Crystal record: Mo9PtCoCu (P4mm)

This crystal was modelled from Mo9PtNiCu (P4mm; itself made from Mo3Pt by substitution) by replacing Ni by Co.

The geometry is from PBEsol (GPAW, 650 eV cutoff) under symmetry constraints. Values from the machine-learned potential MACE-MPA-0 follow a separate relaxation.

Computing times, on virtual CPUs of a shared server
Method | k-points | One run
PBEsol (GPAW) | 8×8×3 | 12 min on 8 CPUs
MACE-MPA-0 | n/a | under 1 s on 1 CPU
One run is the wall time to compute the 12-atom cell from scratch, at fixed geometry with those k-points, plus any analysis of its bands, orbitals and charges, which differs between methods.

The density of states is a broadened average over interpolated bands, and can be 20% or more from the value at the Fermi level itself. The spins were started parallel, and another order may lie lower.

{"space_group": "P4mm (No. 99)", "abc_angstrom": [3.883, 3.883, 11.511], "angles": [90, 90, 90], "sites": [["Co", "1a", 0, 0, 0.9977], ["Cu", "1a", 0, 0, 0.6699], ["Mo", "2c", 0, 0.5, 0.1586], ["Mo", "1b", 0.5, 0.5, 0.9973], ["Mo", "2c", 0, 0.5, 0.5052], ["Mo", "1b", 0.5, 0.5, 0.3323], ["Mo", "2c", 0, 0.5, 0.8362], ["Mo", "1b", 0.5, 0.5, 0.6708], ["Pt", "1a", 0, 0, 0.3321]]}

Formation energy (eV/atom): PBEsol gives 0.090, MACE-MPA-0 gives 0.093
Spin moment per atom (μB): PBEsol gives 0.04
Volume per atom (Å³): PBEsol gives 14.47, MACE-MPA-0 gives 14.91
Bulk modulus (GPa): MACE-MPA-0 gives 238
Density of states within 0.4 eV of E_F (states/eV per atom): PBEsol gives 0.86

It has no band gap in PBEsol, and the states at the Fermi level are mainly Mo d. The force field EAM has no result, as it relaxes the crystal to another structure.

At 0 K, MACE-MPA-0 finds no imaginary vibration in a supercell of 48 atoms. In PBEsol it is unstable against its elements.